Relaxed structures: WTe2

Biaxial strain was applied to a sheet of WTe2 in its plane. Positive strain is tensile. Only the atoms relaxed in the strained cells.

A sheet of WTe2, -1% biaxial strain in its plane, relaxed in PBEsol (GPAW):
3
Lattice="3.4527 0 0 -1.7264 2.9902 0 0 0 16.6453" pbc="T T F"
Te 1.726 0.997 6.497
W 0 1.993 8.323
Te 1.726 0.997 10.148

A sheet of WTe2, -0.5% biaxial strain in its plane, relaxed in PBEsol (GPAW):
3
Lattice="3.4702 0 0 -1.7351 3.0053 0 0 0 16.6453" pbc="T T F"
Te 1.735 1.002 6.505
W 0 2.004 8.323
Te 1.735 1.002 10.141

A sheet of WTe2, +0.5% biaxial strain in its plane, relaxed in PBEsol (GPAW):
3
Lattice="3.5051 0 0 -1.7525 3.0355 0 0 0 16.6453" pbc="T T F"
Te 1.753 1.012 6.519
W 0 2.024 8.323
Te 1.753 1.012 10.127
